Relaxed structures: Mo2RhPt

Shear strain was applied to Mo2RhPt between [100] and [010]. The strain is the decrease of the right angle between them, in hundredths of a radian. Indices refer to the conventional cell of the ordered crystal (Cmmm). On the tetragonal axes of the simpler crystal in which Rh and Pt aren't told apart, [010] is of the type <001> and [100] is of the type <100>. Only the atoms relaxed in the strained cells.

Mo2RhPt (Cmmm), relaxed in LDA (VASP):
{"group": "Cmmm", "cell": {"a": 5.376, "b": 7.955, "c": 2.686}, "sites": [["Mo", "4e", 0.25, 0.25, 0], ["Pt", "2d", 0, 0, 0.5], ["Rh", "2c", 0, 0.5, 0.5]]}

Mo2RhPt (Cmmm), relaxed in LAK (VASP):
{"group": "Cmmm", "cell": {"a": 5.493, "b": 8.16, "c": 2.745}, "sites": [["Mo", "4e", 0.25, 0.25, 0], ["Pt", "2d", 0, 0, 0.5], ["Rh", "2c", 0, 0.5, 0.5]]}

Mo2RhPt (Cmmm), relaxed in SCAN+rVV10 (VASP):
{"group": "Cmmm", "cell": {"a": 5.392, "b": 7.986, "c": 2.693}, "sites": [["Mo", "4e", 0.25, 0.25, 0], ["Pt", "2d", 0, 0, 0.5], ["Rh", "2c", 0, 0.5, 0.5]]}

Mo2RhPt (Cmmm), +2.25% shear strain between [100] and [010], relaxed in r2SCAN (VASP):
{"group": "P2/m", "cell": {"a": 4.809, "b": 2.715, "c": 4.91, "beta": 112.05}, "sites": [["Mo", "1c", 0, 0, 0.5], ["Mo", "1d", 0.5, 0, 0], ["Pt", "1b", 0, 0.5, 0], ["Rh", "1h", 0.5, 0.5, 0.5]]}

Mo2RhPt (Cmmm), +2.25% shear strain between [100] and [010], relaxed in PBEsol (GPAW):
{"group": "P2/m", "cell": {"a": 4.774, "b": 2.701, "c": 4.875, "beta": 111.85}, "sites": [["Mo", "1c", 0, 0, 0.5], ["Mo", "1d", 0.5, 0, 0], ["Pt", "1b", 0, 0.5, 0], ["Rh", "1h", 0.5, 0.5, 0.5]]}

Mo2RhPt (Cmmm), +2.25% shear strain between [100] and [010], relaxed in LDA (VASP):
{"group": "P2/m", "cell": {"a": 4.751, "b": 2.686, "c": 4.851, "beta": 111.91}, "sites": [["Mo", "1c", 0, 0, 0.5], ["Mo", "1d", 0.5, 0, 0], ["Pt", "1b", 0, 0.5, 0], ["Rh", "1h", 0.5, 0.5, 0.5]]}

Mo2RhPt (Cmmm), +2.25% shear strain between [100] and [010], relaxed in LAK (VASP):
{"group": "P2/m", "cell": {"a": 4.867, "b": 2.745, "c": 4.97, "beta": 112.11}, "sites": [["Mo", "1c", 0, 0, 0.5], ["Mo", "1d", 0.5, 0, 0], ["Pt", "1b", 0, 0.5, 0], ["Rh", "1h", 0.5, 0.5, 0.5]]}

Mo2RhPt (Cmmm), +2.25% shear strain between [100] and [010], relaxed in SCAN+rVV10 (VASP):
{"group": "P2/m", "cell": {"a": 4.768, "b": 2.693, "c": 4.868, "beta": 111.94}, "sites": [["Mo", "1c", 0, 0, 0.5], ["Mo", "1d", 0.5, 0, 0], ["Pt", "1b", 0, 0.5, 0], ["Rh", "1h", 0.5, 0.5, 0.5]]}

Mo2RhPt (Cmmm), +4.5% shear strain between [100] and [010], relaxed in r2SCAN (VASP):
{"group": "P2/m", "cell": {"a": 4.758, "b": 2.715, "c": 4.961, "beta": 112.06}, "sites": [["Mo", "1c", 0, 0, 0.5], ["Mo", "1d", 0.5, 0, 0], ["Pt", "1b", 0, 0.5, 0], ["Rh", "1h", 0.5, 0.5, 0.5]]}

Mo2RhPt (Cmmm), +4.5% shear strain between [100] and [010], relaxed in PBEsol (GPAW):
{"group": "P2/m", "cell": {"a": 4.724, "b": 2.701, "c": 4.926, "beta": 111.87}, "sites": [["Mo", "1c", 0, 0, 0.5], ["Mo", "1d", 0.5, 0, 0], ["Pt", "1b", 0, 0.5, 0], ["Rh", "1h", 0.5, 0.5, 0.5]]}

Mo2RhPt (Cmmm), +4.5% shear strain between [100] and [010], relaxed in LDA (VASP):
{"group": "P2/m", "cell": {"a": 4.701, "b": 2.686, "c": 4.901, "beta": 111.92}, "sites": [["Mo", "1c", 0, 0, 0.5], ["Mo", "1d", 0.5, 0, 0], ["Pt", "1b", 0, 0.5, 0], ["Rh", "1h", 0.5, 0.5, 0.5]]}

Mo2RhPt (Cmmm), +4.5% shear strain between [100] and [010], relaxed in LAK (VASP):
{"group": "P2/m", "cell": {"a": 4.816, "b": 2.745, "c": 5.021, "beta": 112.13}, "sites": [["Mo", "1c", 0, 0, 0.5], ["Mo", "1d", 0.5, 0, 0], ["Pt", "1b", 0, 0.5, 0], ["Rh", "1h", 0.5, 0.5, 0.5]]}

Mo2RhPt (Cmmm), +4.5% shear strain between [100] and [010], relaxed in SCAN+rVV10 (VASP):
{"group": "P2/m", "cell": {"a": 4.717, "b": 2.693, "c": 4.919, "beta": 111.96}, "sites": [["Mo", "1c", 0, 0, 0.5], ["Mo", "1d", 0.5, 0, 0], ["Pt", "1b", 0, 0.5, 0], ["Rh", "1h", 0.5, 0.5, 0.5]]}

Mo2RhPt (Cmmm), +6.75% shear strain between [100] and [010], relaxed in r2SCAN (VASP):
{"group": "P2/m", "cell": {"a": 4.708, "b": 2.715, "c": 5.012, "beta": 112.09}, "sites": [["Mo", "1c", 0, 0, 0.5], ["Mo", "1d", 0.5, 0, 0], ["Pt", "1b", 0, 0.5, 0], ["Rh", "1h", 0.5, 0.5, 0.5]]}

Mo2RhPt (Cmmm), +6.75% shear strain between [100] and [010], relaxed in PBEsol (GPAW):
{"group": "P2/m", "cell": {"a": 4.674, "b": 2.701, "c": 4.976, "beta": 111.89}, "sites": [["Mo", "1c", 0, 0, 0.5], ["Mo", "1d", 0.5, 0, 0], ["Pt", "1b", 0, 0.5, 0], ["Rh", "1h", 0.5, 0.5, 0.5]]}

Mo2RhPt (Cmmm), +6.75% shear strain between [100] and [010], relaxed in LDA (VASP):
{"group": "P2/m", "cell": {"a": 4.651, "b": 2.686, "c": 4.951, "beta": 111.95}, "sites": [["Mo", "1c", 0, 0, 0.5], ["Mo", "1d", 0.5, 0, 0], ["Pt", "1b", 0, 0.5, 0], ["Rh", "1h", 0.5, 0.5, 0.5]]}

Mo2RhPt (Cmmm), +6.75% shear strain between [100] and [010], relaxed in LAK (VASP):
{"group": "P2/m", "cell": {"a": 4.765, "b": 2.745, "c": 5.073, "beta": 112.15}, "sites": [["Mo", "1c", 0, 0, 0.5], ["Mo", "1d", 0.5, 0, 0], ["Pt", "1b", 0, 0.5, 0], ["Rh", "1h", 0.5, 0.5, 0.5]]}

Mo2RhPt (Cmmm), +6.75% shear strain between [100] and [010], relaxed in SCAN+rVV10 (VASP):
{"group": "P2/m", "cell": {"a": 4.667, "b": 2.693, "c": 4.969, "beta": 111.98}, "sites": [["Mo", "1c", 0, 0, 0.5], ["Mo", "1d", 0.5, 0, 0], ["Pt", "1b", 0, 0.5, 0], ["Rh", "1h", 0.5, 0.5, 0.5]]}
